Relaxed structures: La3Ru2Cu4

Films of La3Ru2Cu4 were cut with (001) or (110) faces. Each has the bulk's composition, and bare surfaces. Indices refer to the conventional cell of the ordered crystal (C2/m). The in-plane lattice was held at the bulk's, and all atoms relaxed.

La3Ru2Cu4 (C2/m), relaxed in PBEsol (our DFT code):
{"group": "C2/m", "cell": {"a": 10.804, "b": 4.185, "c": 8.253, "beta": 105.56}, "sites": [["Cu", "4i", 0.0443, 0, 0.3824], ["Cu", "4i", 0.2232, 0.5, 0.0526], ["La", "2a", 0, 0, 0], ["La", "4i", 0.1765, 0.5, 0.6542], ["Ru", "4i", 0.1073, 0.5, 0.271]]}

La3Ru2Cu4 (C2/m), relaxed in r2SCAN+SOC (our DFT code):
{"group": "C2/m", "cell": {"a": 10.981, "b": 4.224, "c": 8.304, "beta": 103.97}, "sites": [["Cu", "4i", 0.0465, 0, 0.3829], ["Cu", "4i", 0.2237, 0.5, 0.0535], ["La", "2a", 0, 0, 0], ["La", "4i", 0.1749, 0.5, 0.6541], ["Ru", "4i", 0.1088, 0.5, 0.2731]]}

La3Ru2Cu4 (C2/m), relaxed in optB88-vdW (CP2K):
{"group": "C2/m", "cell": {"a": 11.031, "b": 4.281, "c": 8.442, "beta": 105.1}, "sites": [["Cu", "4i", 0.0448, 0, 0.3814], ["Cu", "4i", 0.2243, 0.5, 0.055], ["La", "2a", 0, 0, 0], ["La", "4i", 0.1754, 0.5, 0.6541], ["Ru", "4i", 0.1084, 0.5, 0.2724]]}

The (001) surface of La3Ru2Cu4 (C2/m), 8.0 Å film, relaxed in r2SCAN (our DFT code):
9
Lattice="4.2237 0 0 -2.1118 5.4919 0 0 0 19.0812" pbc="T T F"
Cu 0 1.925 6.569
La 0 4.949 6.738
Ru 2.112 3.043 7.388
Cu 2.112 4.652 9.152
La 0 2.248 9.541
Cu 0 5.336 9.93
Ru 2.112 1.453 11.693
La 2.112 5.039 12.343
Cu 0 2.571 12.512

The (001) surface of La3Ru2Cu4 (C2/m), 8.0 Å film, relaxed in PBEsol (our DFT code):
9
Lattice="4.1847 0 0 -2.0924 5.4021 0 0 0 19.0812" pbc="T T F"
Cu 0 1.779 6.611
La 0 4.812 6.787
Ru 2.092 2.911 7.415
Cu 2.092 4.56 9.148
La 0 2.211 9.541
Cu 0 5.265 9.934
Ru 2.092 1.512 11.666
La 2.092 5.013 12.294
Cu 0 2.643 12.47

The (001) surface of La3Ru2Cu4 (C2/m), 8.0 Å film, relaxed in r2SCAN+SOC (our DFT code):
9
Lattice="4.2236 0 0 -2.1118 5.4901 0 0 0 19.0812" pbc="T T F"
Cu 0 1.93 6.567
La 0 4.958 6.741
Ru 2.112 3.039 7.388
Cu 2.112 4.649 9.151
La 0 2.247 9.541
Cu 0 5.335 9.93
Ru 2.112 1.456 11.694
La 2.112 5.027 12.34
Cu 0 2.565 12.514

The (001) surface of La3Ru2Cu4 (C2/m), 8.0 Å film, relaxed in optB88-vdW (CP2K):
9
Lattice="4.2809 0 0 -2.1405 5.5173 0 0 0 19.0812" pbc="T T F"
Cu 0 1.878 6.492
La 0 4.983 6.754
Ru 2.14 2.962 7.372
Cu 2.14 4.636 9.144
La 0 2.259 9.541
Cu 0 5.398 9.937
Ru 2.14 1.555 11.709
La 2.14 5.051 12.327
Cu 0 2.639 12.589

The (110) surface of La3Ru2Cu4 (C2/m), 7.8 Å film, relaxed in r2SCAN (our DFT code):
18
Lattice="8.2999 0.0925 0 -1.3929 5.7172 0 0 0 19.9328" pbc="T T F"
La 4.798 0.733 6.72
Ru 2.55 0.963 6.917
Cu 0.028 1.105 7.06
Cu 3.328 3.384 7.53
La 6.79 4.057 8.203
Cu 1.428 4.59 8.347
Cu 7.002 1.168 9.043
Ru 4.951 2.694 9.265
La 1.825 1.624 9.48
La 3.637 5.116 10.453
Ru 0.511 4.046 10.667
Cu 6.76 5.664 10.89
Cu 4.033 2.15 11.585
La 6.972 2.775 11.73
Cu 2.133 3.356 12.403
Cu 5.433 5.634 12.873
Ru 4.305 0.06 13.016
La 2.057 0.289 13.213

The (110) surface of La3Ru2Cu4 (C2/m), 7.8 Å film, relaxed in PBEsol (our DFT code):
18
Lattice="8.2527 -0.0011 0 -1.4483 5.6092 0 0 0 19.9328" pbc="T T F"
La 4.837 0.709 6.778
Ru 2.575 0.965 6.98
Cu 0.075 1.221 7.097
Cu 3.36 3.338 7.552
La 6.725 3.965 8.203
Cu 1.381 4.432 8.295
Cu 6.996 1.118 9.068
Ru 4.888 2.554 9.311
La 1.83 1.555 9.523
La 3.527 4.979 10.41
Ru 0.469 3.98 10.622
Cu 6.614 5.414 10.865
Cu 3.975 2.102 11.638
La 6.885 2.568 11.73
Cu 1.997 3.196 12.381
Cu 5.281 5.313 12.836
Ru 2.781 5.569 12.953
La 1.968 0.215 13.155

The (110) surface of La3Ru2Cu4 (C2/m), 7.8 Å film, relaxed in r2SCAN+SOC (our DFT code):
18
Lattice="8.303 0.0961 0 -1.391 5.716 0 0 0 19.9328" pbc="T T F"
La 4.804 0.736 6.721
Ru 2.552 0.966 6.917
Cu 0.031 1.11 7.061
Cu 3.338 3.385 7.533
La 6.799 4.064 8.202
Cu 1.435 4.589 8.342
Cu 7.007 1.174 9.044
Ru 4.952 2.688 9.272
La 1.827 1.625 9.482
La 3.639 5.116 10.451
Ru 0.514 4.053 10.661
Cu 6.762 5.664 10.889
Cu 4.031 2.152 11.591
La 6.97 2.774 11.731
Cu 2.128 3.357 12.4
Cu 5.435 5.632 12.872
Ru 4.305 0.059 13.016
La 2.053 0.289 13.211

The (110) surface of La3Ru2Cu4 (C2/m), 7.8 Å film, relaxed in optB88-vdW (CP2K):
18
Lattice="8.4426 0.0317 0 -1.459 5.7345 0 0 0 19.9328" pbc="T T F"
La 5.06 0.793 6.691
Cu 0.068 1.25 6.943
Ru 2.648 1.116 6.954
Cu 3.604 3.485 7.522
La 6.992 4.106 8.176
Cu 1.525 4.642 8.199
Cu 7.188 1.154 9.023
Ru 4.984 2.464 9.355
La 1.854 1.658 9.534
La 3.653 5.05 10.398
Ru 0.523 4.244 10.578
Cu 6.761 5.586 10.91
Cu 3.981 2.066 11.734
La 6.957 2.633 11.756
Cu 1.902 3.223 12.411
Cu 5.438 5.458 12.99
Ru 2.859 5.592 12.979
La 1.906 0.181 13.242
